Orthorhombic Ag5NS4Cl2 from first principles

This crystal was derived from Ag5PS4Cl2 (Amm2) by replacing P by N.

Our DFT code relaxed the cell in PBEsol, with our DFT code's soft PAW datasets, plane waves to 420 eV, Gaussian smearing of 0.02 eV. That geometry also served for the hybrid HSEsol (our DFT code) and r2SCAN (VASP). A copy was also relaxed with the machine-learned potential MACE-MPA-0.

Computing times, on virtual CPUs of a shared Intel Xeon (Granite Rapids) server
Method | k-points | One run
PBEsol (our DFT code) | 4×5×5 | 2.5 min on 1 CPU
r2SCAN (VASP) | 4×5×5 | not given
HSEsol (our DFT code) | 2×3×3 | 4.9 min on 1 CPU
MACE-MPA-0 | n/a | under 1 s on 1 CPU
One run is the wall time to compute the 12-atom cell from scratch, at fixed geometry with those k-points, plus any analysis of its bands, orbitals and charges, which differs between methods.

The formation energy's elemental references include the S8 molecule. In PBEsol, the valence edge lies off the points of symmetry and was only roughly located, which at times puts the hole mass 10% or more off.

The crystal is orthorhombic (Amm2). Its primitive cell in extended XYZ format, in Å:
12
Lattice="0 7.1224 0 2.9553 0 5.419 2.9553 0 -5.419" pbc="T T T"
N 3.074 0 0
S 2.06 1.501 0
S 2.06 5.622 0
S 4.338 0 -1.445
S 4.338 0 1.445
Cl 2.348 3.561 -3.641
Cl 2.348 3.561 3.641
Ag 3.761 1.469 3.277
Ag 3.364 3.561 0
Ag 3.761 5.654 3.277
Ag 3.761 5.654 -3.277
Ag 3.761 1.469 -3.277

Ag has 2 Cl at 2.55 to 3.00 and 2 S at 2.42 to 2.48 Å.

At 0 K, PBEsol finds no imaginary vibration at the zone centre. In PBEsol it is unstable against its elements.

Band gap (eV): PBEsol gives 0.49, HSEsol gives 1.52, r2SCAN gives 0.75
Formation energy (eV/atom): PBEsol gives 0.022, MACE-MPA-0 gives −0.014
Volume per atom (Å³): PBEsol gives 19.01, MACE-MPA-0 gives 21.36
Bulk modulus (GPa): PBEsol gives 63, MACE-MPA-0 gives 45
Harmonic-mean electron mass (m_e): PBEsol gives 0.258, r2SCAN gives 0.317
Harmonic-mean hole mass (m_e): PBEsol gives 0.78
Shear modulus (GPa): PBEsol gives 14, MACE-MPA-0 gives 10

In PBEsol the gap is indirect; the valence edge is mainly S p and Ag d.